Relaxed structures: HgZnSe2

Biaxial strain was applied to HgZnSe2 in the (0001) plane. Positive strain is tensile. Indices refer to the conventional cell of the ordered crystal (R3m). On the cubic axes of the simpler crystal in which Zn and Hg aren't told apart, (0001) is of the type {111}. The atoms and the rest of the lattice relaxed, so that the only stress is the imposed one.

HgZnSe2 (R3m), -2% biaxial strain in the (0001) plane, relaxed in PBEsol (GPAW):
{"group": "R3m", "cell": {"a": 4.066, "c": 20.872}, "sites": [["Hg", "3a", 0, 0, 0.5047], ["Se", "3a", 0, 0, 0.1158], ["Se", "3a", 0, 0, 0.6299], ["Zn", "3a", 0, 0, 0.9997]]}

HgZnSe2 (R3m), -1% biaxial strain in the (0001) plane, relaxed in PBEsol (GPAW):
{"group": "R3m", "cell": {"a": 4.108, "c": 20.704}, "sites": [["Hg", "3a", 0, 0, 0.5038], ["Se", "3a", 0, 0, 0.1165], ["Se", "3a", 0, 0, 0.6304], ["Zn", "3a", 0, 0, 0.9993]]}

HgZnSe2 (R3m), +1% biaxial strain in the (0001) plane, relaxed in PBEsol (GPAW):
{"group": "R3m", "cell": {"a": 4.191, "c": 20.375}, "sites": [["Hg", "3a", 0, 0, 0.5021], ["Se", "3a", 0, 0, 0.1179], ["Se", "3a", 0, 0, 0.6315], ["Zn", "3a", 0, 0, 0.9985]]}

HgZnSe2 (R3m), +2% biaxial strain in the (0001) plane, relaxed in PBEsol (GPAW):
{"group": "R3m", "cell": {"a": 4.232, "c": 20.216}, "sites": [["Hg", "3a", 0, 0, 0.4987], ["Se", "3a", 0, 0, 0.368], ["Se", "3a", 0, 0, 0.8814], ["Zn", "3a", 0, 0, 0.0018]]}

HgZnSe2 (R3m), +2% biaxial strain in the (0001) plane, other dimensions held, relaxed in PBEsol (GPAW):
{"group": "R3m", "cell": {"a": 4.232, "c": 20.538}, "sites": [["Hg", "3a", 0, 0, 0.4982], ["Se", "3a", 0, 0, 0.3687], ["Se", "3a", 0, 0, 0.8819], ["Zn", "3a", 0, 0, 0.0012]]}
